Relaxed structures: V4Ru3Co

In V4Ru3Co, one Ru atom in 12 (8-fold site) was replaced by Fe or Mo. All runs used one cell of 32 atoms, in which the atoms and the lattice relaxed.

V4Ru3Co (P4/mmm), spin-polarized, relaxed in r2SCAN+rVV10:
{"group": "P4/mmm", "cell": {"a": 2.977, "c": 11.715}, "sites": [["Co", "1c", 0.5, 0.5, 0], ["Ru", "1d", 0.5, 0.5, 0.5], ["Ru", "2h", 0.5, 0.5, 0.2433], ["V", "2g", 0, 0, 0.1159], ["V", "2g", 0, 0, 0.372]]}

Fe substituting for Ru (8-fold site) in V4Ru3Co (P4/mmm), 1 in 12, spin-polarized, relaxed in r2SCAN:
{"group": "I4/mmm", "cell": {"a": 5.95, "c": 23.452}, "sites": [["Co", "4d", 0, 0.5, 0.25], ["Co", "4e", 0, 0, 0.2502], ["Fe", "2b", 0, 0, 0.5], ["Ru", "2a", 0, 0, 0], ["Ru", "4c", 0, 0.5, 0], ["Ru", "4e", 0, 0, 0.1264], ["Ru", "4e", 0, 0, 0.373], ["Ru", "8g", 0, 0.5, 0.127], ["V", "16m", 0.2461, 0.2461, 0.4371], ["V", "16m", 0.2492, 0.2492, 0.1921]]}

Fe substituting for Ru (8-fold site) in V4Ru3Co (P4/mmm), 1 in 12, spin-polarized, relaxed in PBEsol:
{"group": "I4/mmm", "cell": {"a": 5.931, "c": 23.043}, "sites": [["Co", "4d", 0, 0.5, 0.25], ["Co", "4e", 0, 0, 0.2495], ["Fe", "2b", 0, 0, 0.5], ["Ru", "2a", 0, 0, 0], ["Ru", "4c", 0, 0.5, 0], ["Ru", "4e", 0, 0, 0.1274], ["Ru", "4e", 0, 0, 0.3702], ["Ru", "8g", 0, 0.5, 0.1287], ["V", "16m", 0.2444, 0.2444, 0.437], ["V", "16m", 0.2494, 0.2494, 0.1928]]}

Fe substituting for Ru (8-fold site) in V4Ru3Co (P4/mmm), 1 in 12, spin-polarized, relaxed in r2SCAN+rVV10:
{"group": "I4/mmm", "cell": {"a": 5.937, "c": 23.375}, "sites": [["Co", "4d", 0, 0.5, 0.25], ["Co", "4e", 0, 0, 0.2503], ["Fe", "2b", 0, 0, 0.5], ["Ru", "2a", 0, 0, 0], ["Ru", "4c", 0, 0.5, 0], ["Ru", "4e", 0, 0, 0.1265], ["Ru", "4e", 0, 0, 0.3729], ["Ru", "8g", 0, 0.5, 0.1271], ["V", "16m", 0.2461, 0.2461, 0.4371], ["V", "16m", 0.2491, 0.2491, 0.1922]]}

Mo substituting for Ru (8-fold site) in V4Ru3Co (P4/mmm), 1 in 12, spin-polarized, relaxed in r2SCAN:
{"group": "I4/mmm", "cell": {"a": 5.98, "c": 23.457}, "sites": [["Co", "4d", 0, 0.5, 0.25], ["Co", "4e", 0, 0, 0.2499], ["Mo", "2b", 0, 0, 0.5], ["Ru", "2a", 0, 0, 0], ["Ru", "4c", 0, 0.5, 0], ["Ru", "4e", 0, 0, 0.1275], ["Ru", "4e", 0, 0, 0.371], ["Ru", "8g", 0, 0.5, 0.1277], ["V", "16m", 0.2483, 0.2483, 0.4363], ["V", "16m", 0.2495, 0.2495, 0.1924]]}

Mo substituting for Ru (8-fold site) in V4Ru3Co (P4/mmm), 1 in 12, spin-polarized, relaxed in PBEsol:
{"group": "I4/mmm", "cell": {"a": 5.963, "c": 22.994}, "sites": [["Co", "4d", 0, 0.5, 0.25], ["Co", "4e", 0, 0, 0.2489], ["Mo", "2b", 0, 0, 0.5], ["Ru", "2a", 0, 0, 0], ["Ru", "4c", 0, 0.5, 0], ["Ru", "4e", 0, 0, 0.1286], ["Ru", "4e", 0, 0, 0.369], ["Ru", "8g", 0, 0.5, 0.1294], ["V", "16m", 0.247, 0.247, 0.4358], ["V", "16m", 0.2499, 0.2499, 0.3065]]}

Mo substituting for Ru (8-fold site) in V4Ru3Co (P4/mmm), 1 in 12, spin-polarized, relaxed in r2SCAN+rVV10:
{"group": "I4/mmm", "cell": {"a": 5.963, "c": 23.4}, "sites": [["Co", "4d", 0, 0.5, 0.25], ["Co", "4e", 0, 0, 0.25], ["Mo", "2b", 0, 0, 0.5], ["Ru", "2a", 0, 0, 0], ["Ru", "4c", 0, 0.5, 0], ["Ru", "4e", 0, 0, 0.1274], ["Ru", "4e", 0, 0, 0.371], ["Ru", "8g", 0, 0.5, 0.1277], ["V", "16m", 0.2483, 0.2483, 0.4363], ["V", "16m", 0.2495, 0.2495, 0.1924]]}
